Relaxed structures from a DFT study of As on Hf's site in HfO2 (P21/c)

They can include metastable forms, forms that only their symmetry keeps from distorting, and reference structures, such as a clean host or a free molecule. Many lattices were held, and may come from another functional.

A supercell with the defect (1 As, 23 Hf and 48 O atoms, charge -1), relaxed in r2SCAN:
72
Lattice="5.95 -5.1583 -5.2013 5.95 5.1583 -5.2013 9.3195 0 5.1823" pbc="T T T"
As 13.12 0.292 -8.778
O 11.072 1.439 -7.767
O 11.606 -1.434 -7.633
O 13.571 0.901 -7.059
O 8.382 0.812 -6.957
Hf 10.159 -0.216 -6.742
Hf 15.309 -0.219 -6.685
Hf 7.24 -2.811 -6.295
Hf 7.239 2.389 -6.289
O 8.971 -1.733 -5.985
O 14.072 -1.7 -6.048
O 8.992 3.42 -6.016
O 10.776 1.241 -5.255
O 15.885 1.254 -5.322
O 6.12 3.801 -5.235
O 6.214 -1.26 -5.09
O 11.302 -1.247 -5.078
O 16.368 -1.246 -5.088
O 13.114 1.684 -4.45
O 8.022 -3.453 -4.377
O 7.979 1.771 -4.359
Hf 14.809 -2.374 -4.138
Hf 9.752 -2.338 -4.129
Hf 9.722 2.766 -4.138
Hf 14.807 2.804 -4.148
Hf 6.828 0.211 -3.7
Hf 11.933 0.219 -3.683
Hf 17.02 0.225 -3.67
O 13.642 -0.873 -3.424
O 18.708 -0.855 -3.424
O 8.571 -0.847 -3.427
O 8.666 4.407 -3.434
O 10.369 -3.814 -2.715
O 5.27 1.285 -2.73
O 10.363 1.332 -2.71
O 15.427 1.34 -2.732
O 5.814 -1.303 -2.5
O 10.866 -1.319 -2.499
O 15.929 -1.345 -2.505
O 10.854 3.825 -2.49
O 12.654 -4.291 -1.817
O 2.483 0.843 -1.789
O 7.582 0.865 -1.802
O 12.687 0.888 -1.823
Hf 4.201 -0.222 -1.543
Hf 9.284 -0.214 -1.533
Hf 14.387 -0.225 -1.524
Hf 6.355 -2.782 -1.091
Hf 11.516 -2.784 -1.09
Hf 6.392 2.35 -1.104
Hf 11.512 2.359 -1.08
O 8.11 -1.714 -0.829
O 13.177 -1.669 -0.812
O 13.131 3.509 -0.802
O 14.921 -3.791 -0.272
O 4.843 1.243 -0.117
O 15.019 1.213 -0.126
O 9.932 1.251 -0.135
O 5.342 -1.263 0.1
O 10.418 -1.247 0.078
O 12.223 -3.434 0.8
O 7.149 1.711 0.8
O 12.253 1.712 0.787
Hf 13.99 -2.421 1.073
Hf 13.983 2.836 1.06
Hf 5.98 0.219 1.516
Hf 11.092 0.203 1.487
O 7.676 -0.883 1.787
O 12.801 -0.881 1.773
O 9.527 1.314 2.424
O 10.016 -1.325 2.642
Hf 8.453 -0.213 3.685

A supercell with the defect (1 As, 47 Hf and 96 O atoms, charge -1), relaxed in r2SCAN:
144
Lattice="-4.2297 10.3166 -5.1886 -4.2297 -10.3166 -5.1886 -6.8102 0 10.3962" pbc="T T T"
As -7.233 0.296 -8.75
O -8.751 -1.436 -7.61
O -6.83 -4.289 -6.983
O -6.782 0.901 -7.032
Hf -10.182 -0.203 -6.725
Hf -8.017 -2.801 -6.274
Hf -8.054 2.38 -6.261
O -6.282 -1.698 -6.017
O -6.293 3.438 -5.999
O -4.573 -8.942 -5.435
O -4.48 -3.9 -5.302
O -4.464 1.242 -5.289
O -4.474 6.362 -5.295
O -9.577 1.24 -5.233
O -9.066 -1.248 -5.051
O -7.262 -3.434 -4.368
O -7.249 1.682 -4.413
O -7.261 6.876 -4.373
Hf -5.517 -7.569 -4.102
Hf -10.633 -2.352 -4.106
Hf -5.553 -2.362 -4.106
Hf -5.556 2.787 -4.114
Hf -5.523 7.992 -4.109
Hf -8.417 -4.95 -3.67
Hf -3.344 -4.94 -3.673
Hf -8.442 0.212 -3.659
Hf -8.427 5.383 -3.668
Hf -3.348 5.37 -3.682
Hf -3.328 0.217 -3.649
O -6.704 -6.02 -3.398
O -6.72 -0.862 -3.399
O -11.79 -0.843 -3.391
O -6.733 4.274 -3.397
O -9.991 -3.829 -2.697
O -4.911 -3.819 -2.705
O -10.004 1.333 -2.669
O -4.921 1.326 -2.706
O -4.912 6.435 -2.719
O -5.042 -8.867 -2.56
O -4.375 -6.441 -2.481
O -9.505 -1.327 -2.463
O -4.423 -1.326 -2.486
O -9.506 3.826 -2.471
O -4.414 3.819 -2.492
O -7.697 -4.305 -1.773
O -2.596 -4.284 -1.787
O -12.794 0.852 -1.761
O -7.695 0.862 -1.775
O -2.619 0.864 -1.787
O -7.695 6.012 -1.776
Hf -5.977 -5.376 -1.522
Hf -11.078 -0.21 -1.495
Hf -5.976 -0.214 -1.512
Hf -5.97 4.943 -1.52
Hf -8.861 -2.793 -1.074
Hf -3.77 -2.788 -1.066
Hf -8.86 2.364 -1.066
Hf -3.766 2.369 -1.074
Hf -8.852 7.529 -1.07
O -7.141 -6.879 -0.796
O -12.228 -1.734 -0.8
O -7.15 -1.725 -0.808
O -2.138 -1.661 -0.793
O -7.145 3.433 -0.806
O -2.09 3.48 -0.805
O -7.153 8.603 -0.79
O -10.437 -3.899 -0.096
O -5.347 -3.915 -0.1
O -10.426 1.251 -0.083
O -5.345 1.254 -0.109
O -10.423 6.408 -0.096
O -5.339 6.41 -0.108
O -9.93 -6.397 0.119
O -4.841 -6.416 0.115
O -9.929 -1.251 0.128
O -4.865 -1.247 0.116
O -9.921 3.914 0.129
O -4.849 3.917 0.11
O -8.132 -8.577 0.829
O -13.229 -3.399 0.85
O -8.134 -3.437 0.823
O -13.193 1.715 0.846
O -8.13 1.727 0.83
O -3.052 1.736 0.819
O -8.127 6.892 0.83
Hf -6.412 -7.528 1.097
Hf -11.489 -2.387 1.076
Hf -6.409 -2.369 1.086
Hf -11.464 2.817 1.104
Hf -6.403 2.797 1.082
Hf -9.291 -4.948 1.531
Hf -9.29 0.216 1.531
Hf -4.202 0.218 1.519
Hf -9.285 5.39 1.541
O -7.576 -6.015 1.804
O -7.576 -0.856 1.786
O -12.541 -0.75 1.784
O -2.503 -0.842 1.783
O -12.654 4.307 1.796
O -7.567 4.31 1.786
O -10.849 -3.829 2.496
O -5.77 -3.833 2.494
O -10.838 1.346 2.517
O -5.783 1.331 2.483
O -10.86 6.5 2.502
O -10.367 -6.493 2.719
O -10.35 -1.336 2.737
O -5.28 -1.338 2.703
O -10.353 3.839 2.721
O -5.268 3.826 2.707
O -10.336 8.997 2.67
O -8.555 -4.311 3.423
O -8.558 0.844 3.427
O -3.504 0.834 3.426
O -8.559 5.998 3.431
Hf -11.94 -5.377 3.698
Hf -6.838 -5.382 3.694
Hf -11.856 -0.224 3.739
Hf -6.829 -0.214 3.677
Hf -11.935 4.938 3.696
Hf -6.838 4.949 3.675
Hf -9.758 -7.964 4.116
Hf -9.71 -2.808 4.132
Hf -9.71 2.371 4.13
Hf -4.625 2.361 4.111
Hf -9.754 7.55 4.125
O -8.005 -6.885 4.414
O -7.999 -1.724 4.386
O -7.988 3.424 4.376
O -6.192 1.253 5.073
O -10.872 8.954 5.174
O -10.782 -6.392 5.317
O -10.778 -1.254 5.327
O -5.699 -1.245 5.29
O -10.788 3.881 5.316
O -8.979 -3.433 6.014
O -8.977 1.724 6.016
Hf -7.26 -2.355 6.279
Hf -7.258 2.794 6.277
Hf -5.059 0.212 6.703
O -8.431 -0.862 6.998
O -8.424 4.308 6.976
O -6.607 1.324 7.645
Hf -7.678 -0.211 8.906

A supercell with the defect (1 As, 23 Hf and 48 O atoms, charge -1), relaxed in HSE06:
72
Lattice="5.9533 -5.1465 -5.1997 5.9533 5.1465 -5.1997 9.3196 0 5.1751" pbc="T T T"
As 13.133 0.296 -8.772
O 11.089 1.437 -7.764
O 11.604 -1.428 -7.629
O 13.587 0.914 -7.073
O 8.396 0.825 -6.968
Hf 10.164 -0.212 -6.742
Hf 15.316 -0.215 -6.686
Hf 7.247 -2.801 -6.292
Hf 7.245 2.387 -6.284
O 8.969 -1.715 -5.97
O 14.072 -1.681 -6.036
O 8.991 3.428 -6.002
O 10.789 1.244 -5.255
O 15.9 1.257 -5.326
O 6.117 3.791 -5.238
O 6.213 -1.257 -5.085
O 11.301 -1.242 -5.075
O 16.367 -1.242 -5.088
O 13.129 1.67 -4.465
O 8.037 -3.458 -4.388
O 7.993 1.758 -4.372
Hf 14.812 2.8 -4.152
Hf 14.813 -2.366 -4.142
Hf 9.756 -2.33 -4.13
Hf 9.727 2.763 -4.14
Hf 6.834 0.213 -3.696
Hf 11.941 0.221 -3.682
Hf 17.028 0.228 -3.672
O 8.568 -0.855 -3.413
O 13.64 -0.881 -3.412
O 18.705 -0.863 -3.414
O 8.662 4.39 -3.422
O 10.381 -3.805 -2.718
O 5.282 1.284 -2.731
O 10.376 1.33 -2.713
O 15.44 1.338 -2.737
O 5.81 -1.294 -2.498
O 10.864 -1.311 -2.499
O 15.928 -1.337 -2.506
O 10.852 3.821 -2.489
O 12.668 -4.265 -1.833
O 2.494 0.857 -1.802
O 7.594 0.88 -1.816
O 12.701 0.902 -1.838
Hf 4.202 -0.218 -1.545
Hf 9.287 -0.21 -1.536
Hf 14.39 -0.222 -1.528
Hf 6.359 -2.772 -1.089
Hf 11.523 -2.774 -1.091
Hf 6.396 2.349 -1.104
Hf 11.519 2.357 -1.081
O 8.106 -1.695 -0.818
O 13.176 -1.651 -0.802
O 13.125 3.519 -0.79
O 14.933 -3.777 -0.28
O 4.853 1.245 -0.119
O 15.033 1.213 -0.132
O 9.944 1.254 -0.139
O 5.338 -1.259 0.1
O 10.414 -1.243 0.075
O 12.236 -3.436 0.783
O 7.16 1.698 0.784
O 12.267 1.699 0.769
Hf 13.993 -2.413 1.066
Hf 13.984 2.834 1.053
Hf 5.985 0.222 1.516
Hf 11.097 0.206 1.484
O 7.67 -0.891 1.796
O 12.797 -0.888 1.78
O 9.537 1.314 2.418
O 10.012 -1.317 2.637
Hf 8.453 -0.21 3.678

A supercell with the defect (1 As, 23 Hf and 48 O atoms, charge -1), relaxed in PBEsol:
72
Lattice="5.9388 -5.1564 -5.1834 5.9388 5.1564 -5.1834 9.2859 0 5.1461" pbc="T T T"
As 13.035 0.28 -8.754
O 11.067 1.427 -7.756
O 11.61 -1.415 -7.627
O 13.528 0.879 -7.005
O 8.369 0.805 -6.922
Hf 10.147 -0.218 -6.72
Hf 15.269 -0.22 -6.679
Hf 7.227 -2.813 -6.269
Hf 7.225 2.384 -6.266
O 8.961 -1.743 -5.986
O 14.05 -1.717 -6.044
O 8.983 3.406 -6.014
O 15.84 1.254 -5.305
O 10.75 1.242 -5.244
O 6.131 3.822 -5.203
O 6.207 -1.248 -5.083
O 11.278 -1.242 -5.078
O 16.34 -1.242 -5.093
O 7.988 -3.426 -4.355
O 13.069 1.714 -4.417
O 7.959 1.782 -4.339
Hf 14.779 -2.362 -4.136
Hf 9.725 -2.337 -4.122
Hf 9.705 2.779 -4.128
Hf 6.811 0.222 -3.687
Hf 11.897 0.225 -3.679
Hf 16.972 0.233 -3.674
O 8.557 -0.827 -3.434
O 13.618 -0.848 -3.441
O 18.67 -0.837 -3.445
O 8.64 4.404 -3.436
O 10.335 -3.81 -2.706
O 5.255 1.299 -2.712
O 10.331 1.336 -2.703
O 15.384 1.345 -2.727
O 5.802 -1.304 -2.503
O 10.842 -1.32 -2.508
O 15.895 -1.342 -2.521
O 10.834 3.824 -2.503
O 12.612 -4.308 -1.802
O 2.473 0.83 -1.77
O 7.555 0.851 -1.786
O 12.642 0.867 -1.81
Hf 4.198 -0.224 -1.539
Hf 9.268 -0.217 -1.538
Hf 14.353 -0.226 -1.536
Hf 6.342 -2.785 -1.091
Hf 11.477 -2.788 -1.097
Hf 6.374 2.35 -1.102
Hf 11.475 2.357 -1.089
O 8.099 -1.728 -0.849
O 13.152 -1.688 -0.842
O 13.116 3.485 -0.834
O 14.879 -3.797 -0.269
O 4.824 1.245 -0.114
O 14.97 1.223 -0.136
O 9.899 1.251 -0.136
O 5.332 -1.253 0.085
O 10.396 -1.241 0.059
O 12.181 -3.411 0.798
O 7.119 1.735 0.806
O 12.21 1.733 0.784
Hf 13.954 -2.405 1.048
Hf 8.837 -2.345 1.04
Hf 13.947 2.84 1.036
Hf 5.956 0.227 1.503
Hf 11.054 0.215 1.467
O 12.77 -0.858 1.732
O 7.665 -0.855 1.751
O 9.491 1.32 2.414
O 9.99 -1.324 2.616
Hf 8.432 -0.211 3.655
